Crystal record: MgHfZr3N5 (Cm)

MgHfZr3N5 was modelled from MgHf4N5 (I4/m) by replacing 75% of the Hf by Zr in an ordered pattern.

r2SCAN: meta-GGA DFT (VASP), gave the structure
MACE-MPA-0: machine-learned potential, relaxed for itself

Computing times, on virtual CPUs of a shared Intel Xeon server
Method | k-points | One run
r2SCAN (VASP) | 8×8×8 | not given
r2SCAN (GPAW) | 8×8×8 | 19 min on 8 CPUs
MACE-MPA-0 | n/a | under 1 s on 1 CPU
One run is the wall time to compute the 10-atom cell from scratch, at fixed geometry with those k-points, plus any analysis of its bands, orbitals and charges, which differs between methods.

The density of states is a broadened average over interpolated bands, and can be 20% or more from the value at the Fermi level itself.

data_MgHfZr3N5
_symmetry_space_group_name_H-M 'Cm'
_symmetry_Int_Tables_number 8
_cell_length_a 10.134
_cell_length_b 4.522
_cell_length_c 7.171
_cell_angle_alpha 90
_cell_angle_beta 134.93
_cell_angle_gamma 90
loop_
_atom_site_label
_atom_site_fract_x
_atom_site_fract_y
_atom_site_fract_z
N1 0.4982 0 0.0023
N2 0.6984 0 0.6007
N3 0.298 0 0.3893
N4 0.1003 0 0.8063
N5 0.9042 0 0.2006
Mg1 0.0006 0 0.0013
Hf1 0.3954 0 0.1928
Zr1 0.6029 0 0.804
Zr2 0.2023 0 0.5981
Zr3 0.7998 0 0.4046

Formation energy (eV/atom): r2SCAN gives −1.896, MACE-MPA-0 gives −1.643
Volume per atom (Å³): r2SCAN gives 11.63, MACE-MPA-0 gives 11.76
Bulk modulus (GPa): MACE-MPA-0 gives 220
Density of states within 0.4 eV of E_F (states/eV per atom): r2SCAN gives 0.21

It has no band gap in r2SCAN, and the states at the Fermi level are mainly Zr d.

At 0 K, MACE-MPA-0 finds no imaginary vibration in a supercell of 80 atoms.